Monoclinic In5P2AsNSb from first principles

This crystal was modelled from In5P2As2Sb (Cm; itself made from InAs by substitution) by replacing 50% of the As by N in an ordered pattern.

r2SCAN: meta-GGA DFT (our DFT code), gave the structure
PBEsol: plane-wave DFT (our DFT code), relaxed for itself
PET-OMat-S: machine-learned potential, relaxed for itself

Computing times, on virtual CPUs of a shared AMD EPYC server
Method | k-points | One run
r2SCAN (our DFT code) | 8×8×8 | 3.5 min on 2 CPUs
r2SCAN (VASP) | 8×8×8 | not given
PBEsol (our DFT code) | 8×8×8 | 4.4 min on 1 CPU
r2SCAN+SOC (our DFT code) | 8×8×8 | 2.6 min on 6 CPUs
mTASK (VASP) | 8×8×8 | not given
HISS (our DFT code) | 4×4×4 | 1.7 min on 2 CPUs
HSE06 (our DFT code) | 8×8×8 | 1.8 min on 16 CPUs
PET-OMat-S | n/a | under 1 s on 1 CPU
One run is the wall time to compute the 10-atom cell from scratch, at fixed geometry with those k-points, plus any analysis of its bands, orbitals and charges, which differs between methods.

The formation energy's elemental references include orthorhombic P. The density of states is a broadened average over interpolated bands, and can be 20% or more from the value at the Fermi level itself.

data_In5P2AsNSb
_symmetry_space_group_name_H-M 'Cm'
_symmetry_Int_Tables_number 8
_cell_length_a 13.79
_cell_length_b 4.164
_cell_length_c 10.23
_cell_angle_alpha 90
_cell_angle_beta 120.26
_cell_angle_gamma 90
loop_
_atom_site_label
_atom_site_fract_x
_atom_site_fract_y
_atom_site_fract_z
P1 0.4125 0 0.6206
P2 0.7883 0 0.1921
N1 0.9938 0 0.9871
As1 0.2139 0 0.8271
In1 0.4226 0 0.8785
In2 0.6098 0 0.6621
In3 0.8192 0 0.4605
In4 0.9741 0 0.1868
In5 0.172 0 0.0557
Sb1 0.5938 0 0.3796

At 0 K, PET-OMat-S finds no imaginary vibration in a supercell of 80 atoms. Its r2SCAN energy of mixing from In5P2As2Sb and In5P2N2Sb in the Cm structure is +16 meV/atom.

Property | r2SCAN | PBEsol | PET-OMat-S
Formation energy (eV/atom) | −0.184 | −0.038 | −0.056
Volume per atom (Å³) | 25.37 | 25.01 | 26.19
Bulk modulus (GPa) | n/a | n/a | 55
Density of states within 0.4 eV of E_F (states/eV per atom) | 0.06 | 0.09 | n/a

It has no band gap in r2SCAN. It has none in HSE06 either.